Relaxed structures: Sr2Sc3InO8

Biaxial strain was applied to Sr2Sc3InO8 in the (100) plane. Positive strain is tensile. Indices refer to the conventional cell of the ordered crystal (Cm). The atoms and the rest of the lattice relaxed, so that the only stress is the imposed one.

Sr2Sc3InO8 (Cm), relaxed in HSE06 (our DFT code):
{"group": "Cm", "cell": {"a": 10.496, "b": 3.199, "c": 10.63, "beta": 90.2}, "sites": [["In", "2a", 0.3646, 0, 0.9287], ["O", "2a", 0.0008, 0, 0.4986], ["O", "2a", 0.0022, 0, 0.0055], ["O", "2a", 0.0639, 0.5, 0.2509], ["O", "2a", 0.2281, 0.5, 0.8945], ["O", "2a", 0.2391, 0.5, 0.6023], ["O", "2a", 0.2624, 0, 0.1073], ["O", "2a", 0.2627, 0, 0.3959], ["O", "2a", 0.439, 0, 0.746], ["Sc", "2a", 0.1335, 0.5, 0.0731], ["Sc", "2a", 0.1362, 0.5, 0.4293], ["Sc", "2a", 0.3653, 0, 0.5687], ["Sr", "2a", 0.1128, 0, 0.7482], ["Sr", "2a", 0.3896, 0.5, 0.2511]]}

Sr2Sc3InO8 (Cm), relaxed in vdW-DF3-opt1 (Quantum ESPRESSO):
{"group": "Cm", "cell": {"a": 10.458, "b": 3.193, "c": 10.608, "beta": 90.17}, "sites": [["In", "2a", 0.3647, 0, 0.9288], ["O", "2a", 0.0009, 0, 0.4985], ["O", "2a", 0.0029, 0, 0.0065], ["O", "2a", 0.064, 0.5, 0.2512], ["O", "2a", 0.2266, 0.5, 0.8934], ["O", "2a", 0.239, 0.5, 0.6031], ["O", "2a", 0.2627, 0, 0.1087], ["O", "2a", 0.2629, 0, 0.3947], ["O", "2a", 0.4391, 0, 0.7453], ["Sc", "2a", 0.1327, 0.5, 0.0732], ["Sc", "2a", 0.1359, 0.5, 0.4297], ["Sc", "2a", 0.3659, 0, 0.5681], ["Sr", "2a", 0.1136, 0, 0.7475], ["Sr", "2a", 0.389, 0.5, 0.2513]]}

Sr2Sc3InO8 (Cm), relaxed in r2SCAN+SOC (our DFT code):
{"group": "Cm", "cell": {"a": 10.501, "b": 3.203, "c": 10.648, "beta": 90.2}, "sites": [["In", "2a", 0.3648, 0, 0.9289], ["O", "2a", 0.0008, 0, 0.4985], ["O", "2a", 0.0022, 0, 0.0055], ["O", "2a", 0.0643, 0.5, 0.2509], ["O", "2a", 0.2279, 0.5, 0.8942], ["O", "2a", 0.239, 0.5, 0.6026], ["O", "2a", 0.2625, 0, 0.1077], ["O", "2a", 0.2627, 0, 0.3954], ["O", "2a", 0.4386, 0, 0.7458], ["Sc", "2a", 0.1332, 0.5, 0.0731], ["Sc", "2a", 0.136, 0.5, 0.4295], ["Sc", "2a", 0.3656, 0, 0.5686], ["Sr", "2a", 0.1133, 0, 0.748], ["Sr", "2a", 0.389, 0.5, 0.2513]]}

Sr2Sc3InO8 (Cm), relaxed in B3LYP (our DFT code):
{"group": "Cm", "cell": {"a": 10.595, "b": 3.227, "c": 10.715, "beta": 90.23}, "sites": [["In", "2a", 0.3643, 0, 0.9284], ["O", "2a", 0.0009, 0, 0.4985], ["O", "2a", 0.0024, 0, 0.006], ["O", "2a", 0.0639, 0.5, 0.251], ["O", "2a", 0.228, 0.5, 0.8947], ["O", "2a", 0.2396, 0.5, 0.602], ["O", "2a", 0.2619, 0, 0.1073], ["O", "2a", 0.2623, 0, 0.3961], ["O", "2a", 0.4393, 0, 0.7457], ["Sc", "2a", 0.1334, 0.5, 0.0736], ["Sc", "2a", 0.1363, 0.5, 0.429], ["Sc", "2a", 0.3653, 0, 0.5688], ["Sr", "2a", 0.1126, 0, 0.7479], ["Sr", "2a", 0.3898, 0.5, 0.2511]]}

Sr2Sc3InO8 (Cm), +0.75% biaxial strain in the (100) plane, relaxed in HSE06 (our DFT code):
{"group": "Cm", "cell": {"a": 10.434, "b": 3.223, "c": 10.709, "beta": 90.21}, "sites": [["In", "2a", 0.3645, 0, 0.9287], ["O", "2a", 0.0007, 0, 0.4985], ["O", "2a", 0.0021, 0, 0.0055], ["O", "2a", 0.0648, 0.5, 0.2509], ["O", "2a", 0.2279, 0.5, 0.895], ["O", "2a", 0.2387, 0.5, 0.6017], ["O", "2a", 0.2627, 0, 0.1068], ["O", "2a", 0.263, 0, 0.3965], ["O", "2a", 0.4381, 0, 0.746], ["Sc", "2a", 0.1337, 0.5, 0.0731], ["Sc", "2a", 0.1363, 0.5, 0.4294], ["Sc", "2a", 0.3651, 0, 0.5686], ["Sr", "2a", 0.1126, 0, 0.7483], ["Sr", "2a", 0.3897, 0.5, 0.2511]]}

Sr2Sc3InO8 (Cm), +0.75% biaxial strain in the (100) plane, relaxed in PBEsol (our DFT code):
{"group": "Cm", "cell": {"a": 10.38, "b": 3.212, "c": 10.675, "beta": 90.22}, "sites": [["In", "2a", 0.3647, 0, 0.9289], ["O", "2a", 0.0009, 0, 0.4983], ["O", "2a", 0.0027, 0, 0.0067], ["O", "2a", 0.0646, 0.5, 0.2511], ["O", "2a", 0.2263, 0.5, 0.8939], ["O", "2a", 0.2389, 0.5, 0.6021], ["O", "2a", 0.2627, 0, 0.1083], ["O", "2a", 0.263, 0, 0.3956], ["O", "2a", 0.4386, 0, 0.7451], ["Sc", "2a", 0.1329, 0.5, 0.0734], ["Sc", "2a", 0.1361, 0.5, 0.4297], ["Sc", "2a", 0.3657, 0, 0.5679], ["Sr", "2a", 0.1135, 0, 0.7475], ["Sr", "2a", 0.3894, 0.5, 0.2515]]}

Sr2Sc3InO8 (Cm), +0.75% biaxial strain in the (100) plane, relaxed in r2SCAN (our DFT code):
{"group": "Cm", "cell": {"a": 10.436, "b": 3.227, "c": 10.728, "beta": 90.21}, "sites": [["In", "2a", 0.3648, 0, 0.929], ["O", "2a", 0.0007, 0, 0.4985], ["O", "2a", 0.0021, 0, 0.0056], ["O", "2a", 0.0653, 0.5, 0.2508], ["O", "2a", 0.2276, 0.5, 0.8947], ["O", "2a", 0.2385, 0.5, 0.6019], ["O", "2a", 0.2629, 0, 0.1072], ["O", "2a", 0.2631, 0, 0.3961], ["O", "2a", 0.4377, 0, 0.7458], ["Sc", "2a", 0.1334, 0.5, 0.0731], ["Sc", "2a", 0.1361, 0.5, 0.4295], ["Sc", "2a", 0.3654, 0, 0.5685], ["Sr", "2a", 0.1133, 0, 0.748], ["Sr", "2a", 0.3891, 0.5, 0.2513]]}

Sr2Sc3InO8 (Cm), +0.75% biaxial strain in the (100) plane, relaxed in r2SCAN+SOC (our DFT code):
{"group": "Cm", "cell": {"a": 10.436, "b": 3.227, "c": 10.728, "beta": 90.2}, "sites": [["In", "2a", 0.3648, 0, 0.9289], ["O", "2a", 0.0007, 0, 0.4985], ["O", "2a", 0.0021, 0, 0.0056], ["O", "2a", 0.0652, 0.5, 0.2508], ["O", "2a", 0.2276, 0.5, 0.8947], ["O", "2a", 0.2385, 0.5, 0.6019], ["O", "2a", 0.2629, 0, 0.1072], ["O", "2a", 0.2631, 0, 0.3961], ["O", "2a", 0.4377, 0, 0.7458], ["Sc", "2a", 0.1334, 0.5, 0.0731], ["Sc", "2a", 0.1361, 0.5, 0.4295], ["Sc", "2a", 0.3654, 0, 0.5685], ["Sr", "2a", 0.1133, 0, 0.7481], ["Sr", "2a", 0.3891, 0.5, 0.2513]]}

Sr2Sc3InO8 (Cm), +1.5% biaxial strain in the (100) plane, relaxed in HSE06 (our DFT code):
{"group": "Cm", "cell": {"a": 10.372, "b": 3.247, "c": 10.789, "beta": 90.22}, "sites": [["In", "2a", 0.3645, 0, 0.9288], ["O", "2a", 0.0006, 0, 0.4985], ["O", "2a", 0.002, 0, 0.0055], ["O", "2a", 0.0658, 0.5, 0.2508], ["O", "2a", 0.2276, 0.5, 0.8956], ["O", "2a", 0.2383, 0.5, 0.601], ["O", "2a", 0.263, 0, 0.1062], ["O", "2a", 0.2633, 0, 0.3972], ["O", "2a", 0.4372, 0, 0.746], ["Sc", "2a", 0.1339, 0.5, 0.073], ["Sc", "2a", 0.1365, 0.5, 0.4294], ["Sc", "2a", 0.3648, 0, 0.5685], ["Sr", "2a", 0.1124, 0, 0.7484], ["Sr", "2a", 0.39, 0.5, 0.2511]]}

Sr2Sc3InO8 (Cm), +1.5% biaxial strain in the (100) plane, relaxed in PBEsol (our DFT code):
{"group": "Cm", "cell": {"a": 10.315, "b": 3.236, "c": 10.754, "beta": 90.23}, "sites": [["In", "2a", 0.3647, 0, 0.9289], ["O", "2a", 0.0008, 0, 0.4982], ["O", "2a", 0.0026, 0, 0.0069], ["O", "2a", 0.0656, 0.5, 0.251], ["O", "2a", 0.226, 0.5, 0.8945], ["O", "2a", 0.2385, 0.5, 0.6014], ["O", "2a", 0.263, 0, 0.1078], ["O", "2a", 0.2633, 0, 0.3962], ["O", "2a", 0.4376, 0, 0.7451], ["Sc", "2a", 0.1331, 0.5, 0.0733], ["Sc", "2a", 0.1363, 0.5, 0.4298], ["Sc", "2a", 0.3655, 0, 0.5678], ["Sr", "2a", 0.1134, 0, 0.7476], ["Sr", "2a", 0.3896, 0.5, 0.2515]]}

Sr2Sc3InO8 (Cm), +1.5% biaxial strain in the (100) plane, relaxed in r2SCAN (our DFT code):
{"group": "Cm", "cell": {"a": 10.371, "b": 3.251, "c": 10.808, "beta": 90.21}, "sites": [["In", "2a", 0.3647, 0, 0.929], ["O", "2a", 0.0007, 0, 0.4984], ["O", "2a", 0.0021, 0, 0.0056], ["O", "2a", 0.0662, 0.5, 0.2508], ["O", "2a", 0.2273, 0.5, 0.8953], ["O", "2a", 0.2381, 0.5, 0.6013], ["O", "2a", 0.2632, 0, 0.1067], ["O", "2a", 0.2634, 0, 0.3967], ["O", "2a", 0.4367, 0, 0.7457], ["Sc", "2a", 0.1336, 0.5, 0.073], ["Sc", "2a", 0.1362, 0.5, 0.4296], ["Sc", "2a", 0.3652, 0, 0.5684], ["Sr", "2a", 0.1132, 0, 0.7481], ["Sr", "2a", 0.3893, 0.5, 0.2513]]}

Sr2Sc3InO8 (Cm), +1.5% biaxial strain in the (100) plane, relaxed in r2SCAN+SOC (our DFT code):
{"group": "Cm", "cell": {"a": 10.371, "b": 3.251, "c": 10.808, "beta": 90.21}, "sites": [["In", "2a", 0.3647, 0, 0.929], ["O", "2a", 0.0007, 0, 0.4984], ["O", "2a", 0.0021, 0, 0.0056], ["O", "2a", 0.0662, 0.5, 0.2508], ["O", "2a", 0.2274, 0.5, 0.8953], ["O", "2a", 0.2381, 0.5, 0.6013], ["O", "2a", 0.2632, 0, 0.1067], ["O", "2a", 0.2634, 0, 0.3967], ["O", "2a", 0.4367, 0, 0.7457], ["Sc", "2a", 0.1336, 0.5, 0.073], ["Sc", "2a", 0.1362, 0.5, 0.4296], ["Sc", "2a", 0.3652, 0, 0.5684], ["Sr", "2a", 0.1132, 0, 0.7482], ["Sr", "2a", 0.3893, 0.5, 0.2513]]}

Sr2Sc3InO8 (Cm), +2.25% biaxial strain in the (100) plane, relaxed in HSE06 (our DFT code):
{"group": "Cm", "cell": {"a": 10.311, "b": 3.271, "c": 10.869, "beta": 90.22}, "sites": [["In", "2a", 0.3644, 0, 0.9288], ["O", "2a", 0.0006, 0, 0.4984], ["O", "2a", 0.002, 0, 0.0055], ["O", "2a", 0.0667, 0.5, 0.2507], ["O", "2a", 0.2273, 0.5, 0.8961], ["O", "2a", 0.2379, 0.5, 0.6003], ["O", "2a", 0.2634, 0, 0.1057], ["O", "2a", 0.2636, 0, 0.3979], ["O", "2a", 0.4363, 0, 0.746], ["Sc", "2a", 0.1342, 0.5, 0.073], ["Sc", "2a", 0.1366, 0.5, 0.4295], ["Sc", "2a", 0.3646, 0, 0.5684], ["Sr", "2a", 0.1122, 0, 0.7485], ["Sr", "2a", 0.3903, 0.5, 0.2511]]}

Sr2Sc3InO8 (Cm), +2.25% biaxial strain in the (100) plane, relaxed in PBEsol (our DFT code):
{"group": "Cm", "cell": {"a": 10.249, "b": 3.26, "c": 10.834, "beta": 90.24}, "sites": [["In", "2a", 0.3646, 0, 0.929], ["O", "2a", 0.0008, 0, 0.4981], ["O", "2a", 0.0025, 0, 0.0069], ["O", "2a", 0.0667, 0.5, 0.2509], ["O", "2a", 0.2257, 0.5, 0.895], ["O", "2a", 0.238, 0.5, 0.6007], ["O", "2a", 0.2634, 0, 0.1073], ["O", "2a", 0.2637, 0, 0.3969], ["O", "2a", 0.4366, 0, 0.745], ["Sc", "2a", 0.1333, 0.5, 0.0733], ["Sc", "2a", 0.1364, 0.5, 0.4298], ["Sc", "2a", 0.3653, 0, 0.5677], ["Sr", "2a", 0.1132, 0, 0.7477], ["Sr", "2a", 0.3898, 0.5, 0.2515]]}

Sr2Sc3InO8 (Cm), +2.25% biaxial strain in the (100) plane, relaxed in r2SCAN (our DFT code):
{"group": "Cm", "cell": {"a": 10.307, "b": 3.275, "c": 10.888, "beta": 90.22}, "sites": [["In", "2a", 0.3647, 0, 0.929], ["O", "2a", 0.0006, 0, 0.4983], ["O", "2a", 0.002, 0, 0.0057], ["O", "2a", 0.0672, 0.5, 0.2507], ["O", "2a", 0.227, 0.5, 0.8958], ["O", "2a", 0.2376, 0.5, 0.6006], ["O", "2a", 0.2636, 0, 0.1062], ["O", "2a", 0.2638, 0, 0.3974], ["O", "2a", 0.4358, 0, 0.7457], ["Sc", "2a", 0.1338, 0.5, 0.073], ["Sc", "2a", 0.1364, 0.5, 0.4297], ["Sc", "2a", 0.365, 0, 0.5683], ["Sr", "2a", 0.113, 0, 0.7483], ["Sr", "2a", 0.3895, 0.5, 0.2514]]}

Sr2Sc3InO8 (Cm), +2.25% biaxial strain in the (100) plane, relaxed in vdW-DF3-opt1 (Quantum ESPRESSO):
{"group": "Cm", "cell": {"a": 10.257, "b": 3.265, "c": 10.846, "beta": 90.19}, "sites": [["In", "2a", 0.3646, 0, 0.9289], ["O", "2a", 0.0007, 0, 0.4983], ["O", "2a", 0.0028, 0, 0.0069], ["O", "2a", 0.067, 0.5, 0.251], ["O", "2a", 0.2256, 0.5, 0.8949], ["O", "2a", 0.2376, 0.5, 0.6011], ["O", "2a", 0.2639, 0, 0.1073], ["O", "2a", 0.264, 0, 0.3967], ["O", "2a", 0.4362, 0, 0.7451], ["Sc", "2a", 0.1332, 0.5, 0.0731], ["Sc", "2a", 0.1362, 0.5, 0.4298], ["Sc", "2a", 0.3654, 0, 0.5678], ["Sr", "2a", 0.1134, 0, 0.7477], ["Sr", "2a", 0.3893, 0.5, 0.2514]]}

Sr2Sc3InO8 (Cm), +2.25% biaxial strain in the (100) plane, relaxed in r2SCAN+SOC (our DFT code):
{"group": "Cm", "cell": {"a": 10.307, "b": 3.275, "c": 10.888, "beta": 90.21}, "sites": [["In", "2a", 0.3647, 0, 0.929], ["O", "2a", 0.0006, 0, 0.4983], ["O", "2a", 0.002, 0, 0.0057], ["O", "2a", 0.0672, 0.5, 0.2507], ["O", "2a", 0.227, 0.5, 0.8958], ["O", "2a", 0.2376, 0.5, 0.6006], ["O", "2a", 0.2636, 0, 0.1062], ["O", "2a", 0.2638, 0, 0.3974], ["O", "2a", 0.4357, 0, 0.7457], ["Sc", "2a", 0.1338, 0.5, 0.073], ["Sc", "2a", 0.1364, 0.5, 0.4297], ["Sc", "2a", 0.3649, 0, 0.5683], ["Sr", "2a", 0.113, 0, 0.7483], ["Sr", "2a", 0.3895, 0.5, 0.2514]]}

Sr2Sc3InO8 (Cm), +2.25% biaxial strain in the (100) plane, relaxed in B3LYP (our DFT code):
{"group": "Cm", "cell": {"a": 10.417, "b": 3.3, "c": 10.957, "beta": 90.26}, "sites": [["In", "2a", 0.364, 0, 0.9286], ["O", "2a", 0.0007, 0, 0.4983], ["O", "2a", 0.0022, 0, 0.0062], ["O", "2a", 0.0665, 0.5, 0.2508], ["O", "2a", 0.2273, 0.5, 0.8964], ["O", "2a", 0.2385, 0.5, 0.5999], ["O", "2a", 0.2627, 0, 0.1058], ["O", "2a", 0.2632, 0, 0.3981], ["O", "2a", 0.4368, 0, 0.7456], ["Sc", "2a", 0.134, 0.5, 0.0735], ["Sc", "2a", 0.1369, 0.5, 0.4292], ["Sc", "2a", 0.3645, 0, 0.5684], ["Sr", "2a", 0.1119, 0, 0.7481], ["Sr", "2a", 0.3906, 0.5, 0.2511]]}

Sr2Sc3InO8 (Cm), +2.25% biaxial strain in the (100) plane, other dimensions held, relaxed in HSE06 (our DFT code):
{"group": "Cm", "cell": {"a": 10.495, "b": 3.271, "c": 10.869, "beta": 90.21}, "sites": [["In", "2a", 0.3639, 0, 0.9286], ["O", "2a", 0.0007, 0, 0.4984], ["O", "2a", 0.002, 0, 0.0055], ["O", "2a", 0.0657, 0.5, 0.2507], ["O", "2a", 0.2283, 0.5, 0.8962], ["O", "2a", 0.239, 0.5, 0.6003], ["O", "2a", 0.2623, 0, 0.1055], ["O", "2a", 0.2627, 0, 0.3979], ["O", "2a", 0.4374, 0, 0.7461], ["Sc", "2a", 0.1343, 0.5, 0.0732], ["Sc", "2a", 0.137, 0.5, 0.4293], ["Sc", "2a", 0.3643, 0, 0.5686], ["Sr", "2a", 0.1114, 0, 0.7487], ["Sr", "2a", 0.3911, 0.5, 0.2509]]}

Sr2Sc3InO8 (Cm), +2.25% biaxial strain in the (100) plane, other dimensions held, relaxed in PBEsol (our DFT code):
{"group": "Cm", "cell": {"a": 10.446, "b": 3.26, "c": 10.834, "beta": 90.22}, "sites": [["In", "2a", 0.3642, 0, 0.9288], ["O", "2a", 0.0009, 0, 0.4981], ["O", "2a", 0.0026, 0, 0.0069], ["O", "2a", 0.0655, 0.5, 0.251], ["O", "2a", 0.2267, 0.5, 0.8951], ["O", "2a", 0.2392, 0.5, 0.6007], ["O", "2a", 0.2622, 0, 0.1071], ["O", "2a", 0.2627, 0, 0.3969], ["O", "2a", 0.438, 0, 0.7451], ["Sc", "2a", 0.1333, 0.5, 0.0735], ["Sc", "2a", 0.1367, 0.5, 0.4297], ["Sc", "2a", 0.3651, 0, 0.5679], ["Sr", "2a", 0.1125, 0, 0.7479], ["Sr", "2a", 0.3906, 0.5, 0.2513]]}

Sr2Sc3InO8 (Cm), +2.25% biaxial strain in the (100) plane, other dimensions held, relaxed in r2SCAN (our DFT code):
{"group": "Cm", "cell": {"a": 10.501, "b": 3.275, "c": 10.888, "beta": 90.21}, "sites": [["In", "2a", 0.3642, 0, 0.9288], ["O", "2a", 0.0007, 0, 0.4983], ["O", "2a", 0.002, 0, 0.0056], ["O", "2a", 0.0661, 0.5, 0.2507], ["O", "2a", 0.228, 0.5, 0.8959], ["O", "2a", 0.2389, 0.5, 0.6006], ["O", "2a", 0.2624, 0, 0.106], ["O", "2a", 0.2628, 0, 0.3974], ["O", "2a", 0.437, 0, 0.7458], ["Sc", "2a", 0.1339, 0.5, 0.0732], ["Sc", "2a", 0.1367, 0.5, 0.4295], ["Sc", "2a", 0.3647, 0, 0.5685], ["Sr", "2a", 0.1123, 0, 0.7484], ["Sr", "2a", 0.3903, 0.5, 0.2512]]}

Sr2Sc3InO8 (Cm), +2.25% biaxial strain in the (100) plane, other dimensions held, relaxed in r2SCAN+SOC (our DFT code):
{"group": "Cm", "cell": {"a": 10.501, "b": 3.275, "c": 10.888, "beta": 90.2}, "sites": [["In", "2a", 0.3642, 0, 0.9288], ["O", "2a", 0.0007, 0, 0.4983], ["O", "2a", 0.002, 0, 0.0056], ["O", "2a", 0.0661, 0.5, 0.2507], ["O", "2a", 0.228, 0.5, 0.8959], ["O", "2a", 0.2389, 0.5, 0.6006], ["O", "2a", 0.2624, 0, 0.106], ["O", "2a", 0.2628, 0, 0.3974], ["O", "2a", 0.437, 0, 0.7458], ["Sc", "2a", 0.1339, 0.5, 0.0732], ["Sc", "2a", 0.1367, 0.5, 0.4295], ["Sc", "2a", 0.3647, 0, 0.5686], ["Sr", "2a", 0.1123, 0, 0.7485], ["Sr", "2a", 0.3903, 0.5, 0.2512]]}
